Computed properties of BaSrSb4 (P-1)

BaSrSb4 was modelled from SrSb2 (P21/m) by making a 2 + 2 superlattice of Sr and Ba (010) planes.

The geometry is from r2SCAN (VASP, 520 eV cutoff) under symmetry constraints. Values from PBEsol (VASP) and the machine-learned potential PET-OMat-S follow a separate relaxation.

Computing times, on virtual CPUs of a shared Intel Xeon server
Method | k-points | One run
r2SCAN (VASP) | 6×4×3 | 4.6 min on 8 CPUs
PBEsol (VASP) | 6×4×3 | 4.2 min on 4 CPUs
MS-PBEl (VASP) | 6×4×3 | 8 min on 4 CPUs
PET-OMat-S | n/a | under 1 s on 1 CPU
One run is the wall time to compute the 12-atom cell from scratch, at fixed geometry with those k-points, plus any analysis of its bands, orbitals and charges, which differs between methods.

The density of states is a broadened average over interpolated bands, and can be 20% or more from the value at the Fermi level itself.

The crystal is triclinic (P-1). Its primitive cell in POSCAR format:
BaSrSb4
1.0
-1.0545 4.9813 0.0048
-0.0018 0.0084 8.7066
9.5056 0.2012 -0.002
Ba Sr Sb
2 2 8
Direct
0.0921 0.3752 0.214
0.9079 0.6248 0.786
0.101 0.8745 0.2213
0.899 0.1255 0.7787
0.4499 0.3662 0.9024
0.4393 0.8845 0.8882
0.5607 0.1155 0.1118
0.5501 0.6338 0.0976
0.6761 0.3728 0.4819
0.6795 0.8766 0.4771
0.3205 0.1234 0.5229
0.3239 0.6272 0.5181

At 0 K, PET-OMat-S finds no imaginary vibration in a supercell of 48 atoms.

Formation energy (eV/atom): r2SCAN gives −0.844, PBEsol gives −0.723, PET-OMat-S gives −0.686
Volume per atom (Å³): r2SCAN gives 34.51, PBEsol gives 32.17, PET-OMat-S gives 34.55
Bulk modulus (GPa): PET-OMat-S gives 28
Density of states within 0.4 eV of E_F (states/eV per atom): r2SCAN gives 0.16, PBEsol gives 0.30

It has no band gap in r2SCAN, and the states at the Fermi level are mainly Sb p.